Computed properties of CaCd2ZnO4 (P3m1)

CaCd2ZnO4 was modelled from MgCd2ZnO4 (P3m1; itself made from ZnO by substitution) by replacing Mg by Ca.

How was it computed?
The geometry is from PBEsol (our DFT code, 420 eV cutoff) under symmetry constraints. Single-point runs followed with the hybrid HSE06@PBE (GPAW). Values from the machine-learned potential MACE-MPA-0 follow a separate relaxation.

Computing times, on virtual CPUs of a shared Intel Xeon (Granite Rapids) server
Method | k-points | One run
PBEsol (our DFT code) | 14×14×4 | 62 s on 1 CPU
HSE06@PBE (GPAW) | 8×8×2 | not given
MACE-MPA-0 | n/a | under 1 s on 1 CPU
One run is the wall time to compute the 8-atom cell from scratch, at fixed geometry with those k-points, plus any analysis of its bands, orbitals and charges, which differs between methods.

Where are the atoms?
The crystal is trigonal (P3m1). Its primitive cell in POSCAR format:
CaCd2ZnO4
1.0
3.5558 0 0
-1.7779 3.0794 0
0 0 11.1483
O Ca Zn Cd
4 1 1 2
Direct
0 0 0.4223
0.6667 0.3333 0.2103
0 0 0.9481
0.6667 0.3333 0.6847
0.6667 0.3333 0.4826
0 0 0.2493
0.6667 0.3333 0.012
0 0 0.7513

Ca has 4 O at 2.16 to 2.25 Å; Zn has 4 O at 1.93 to 2.10 Å; Cd has 4 O at 2.17 to 2.21 Å.

What does the calculation predict?
Property | Method and value
Band gap (eV) | PBEsol gives 0.56, HSE06@PBE gives 1.77
Formation energy (eV/atom) | PBEsol gives −1.553, MACE-MPA-0 gives −1.671
Volume per atom (Å³) | PBEsol gives 15.26, MACE-MPA-0 gives 16.11
Bulk modulus (GPa) | MACE-MPA-0 gives 89
Harmonic-mean electron mass (m_e) | PBEsol gives 0.192
Harmonic-mean hole mass (m_e) | PBEsol gives 0.55

In PBEsol the gap is direct; the valence edge is mainly O p and Cd d; the conduction edge is mainly O p, Cd s and O s.

What is known of its stability?
At 0 K, MACE-MPA-0 finds no imaginary vibration in a supercell of 32 atoms.